Computed properties of Pb2Zn3SeTe4 (Immm)

Pb2Zn3SeTe4 was derived from Pb2Cd3SeTe4 (Immm; itself made from CdTe by substitution) by replacing Cd by Zn.

How was it computed?
Structure relaxed by r2SCAN in the program VASP. Relaxed separately: PBEsol (VASP) and the machine-learned potential SevenNet-0.

Computing times, on virtual CPUs of a shared Intel Xeon server
Method | k-points | One run
r2SCAN (VASP) | 8×8×8 | not given
r2SCAN (GPAW) | 8×8×8 | 48 min on 8 CPUs
PBEsol (VASP) | 8×8×8 | not given
SevenNet-0 | n/a | under 1 s on 1 CPU
One run is the wall time to compute the 10-atom cell from scratch, at fixed geometry with those k-points, plus any analysis of its bands, orbitals and charges, which differs between methods.

A machine-learned potential finds that this structure, once disturbed, distorts and gains at least 114 meV per atom. The density of states is a broadened average over interpolated bands, and can be 20% or more from the value at the Fermi level itself.

Where are the atoms?
The crystal is orthorhombic (Immm). Its primitive cell in JSON:
{"lattice_angstrom": [[-4.1565, 0.0, 0.0], [0.0, 6.254, 0.0], [2.0782, -3.127, -10.4909]], "species": ["Se", "Zn", "Zn", "Zn", "Te", "Te", "Te", "Te", "Pb", "Pb"], "fractional": [[0.0, 0.5, 0.0], [0.0, 0.0, 0.0], [0.8008, 0.8008, 0.6016], [0.1992, 0.1992, 0.3984], [0.4037, 0.9037, 0.8073], [0.786, 0.286, 0.5719], [0.214, 0.714, 0.4281], [0.5963, 0.0963, 0.1927], [0.5991, 0.5991, 0.1982], [0.4009, 0.4009, 0.8018]]}

What is known of its stability?
At 0 K, SevenNet-0 finds it unstable, with imaginary vibration at the zone centre (down to 103i cm⁻¹).

What does the calculation predict?
Property | r2SCAN | PBEsol | SevenNet-0
Formation energy (eV/atom) | −0.307 | −0.210 | −0.293
Volume per atom (Å³) | 27.27 | 26.12 | 27.94
Density of states at E_F (states/eV per atom) | 0.27 | 0.30 | n/a

It has no band gap in r2SCAN.